Computed properties of La4RuAu (C2/c)

The starting structure is a calculated one from the Alexandria database (agm005795226).

How was it computed?
Structure relaxed by r2SCAN in our DFT code. Also run on that structure: the hybrid HSE06 (our DFT code). Relaxed separately: PBEsol (our DFT code) and the machine-learned potential PET-OMAD-S.

Computing times, on virtual CPUs of a shared AMD EPYC server
Method | k-points | One run
r2SCAN (our DFT code) | 4×4×5 | 1.8 min on 2 CPUs
r2SCAN (VASP) | 4×4×5 | not given
PBEsol (our DFT code) | 4×4×5 | 68 s on 1 CPU
r2SCAN+SOC (our DFT code) | 4×4×5 | 2 min on 4 CPUs
HSE06 (our DFT code) | 4×4×5 | 3 min on 6 CPUs
PET-OMAD-S | n/a | under 1 s on 1 CPU
One run is the wall time to compute the 12-atom cell from scratch, at fixed geometry with those k-points, plus any analysis of its bands, orbitals and charges, which differs between methods.

HSE06 tends to make a metal's bands too wide and its moments too large, so a GGA is often nearer to measurement. The density of states is a broadened average over interpolated bands, and can be 20% or more from the value at the Fermi level itself.

Where are the atoms?
The crystal is monoclinic (C2/c). Its primitive cell in POSCAR format:
La4RuAu
1.0
4.3755 -6.4543 0.0147
4.3755 6.4543 0.0147
-1.5987 0 6.3503
Ru La Au
2 8 2
Direct
0.0003 0.9997 0.75
0.9997 0.0003 0.25
0.9426 0.2721 0.5281
0.0574 0.7279 0.4719
0.7279 0.0574 0.9719
0.2721 0.9426 0.0281
0.7779 0.6145 0.928
0.2221 0.3855 0.072
0.3855 0.2221 0.572
0.6145 0.7779 0.428
0.3738 0.6262 0.75
0.6262 0.3738 0.25

What is known of its stability?
At 0 K, PBEsol finds no imaginary vibration at the zone centre.

What does the calculation predict?
Property | r2SCAN | HSE06 | PBEsol | PET-OMAD-S
Formation energy (eV/atom) | −0.464 | n/a | −0.383 | −0.496
Volume per atom (Å³) | 29.91 | n/a | 27.86 | 28.10
Bulk modulus (GPa) | n/a | n/a | 41 | 40
Density of states within 0.4 eV of E_F (states/eV per atom) | 0.99 | 0.81 | 1.08 | n/a
Shear modulus (GPa) | n/a | n/a | 14 | 10
Debye temperature from elasticity (K) | n/a | n/a | 143 | 121
Highest phonon at Γ (cm⁻¹) | n/a | n/a | 147 | 152

It has no band gap in r2SCAN. It has none in HSE06 either.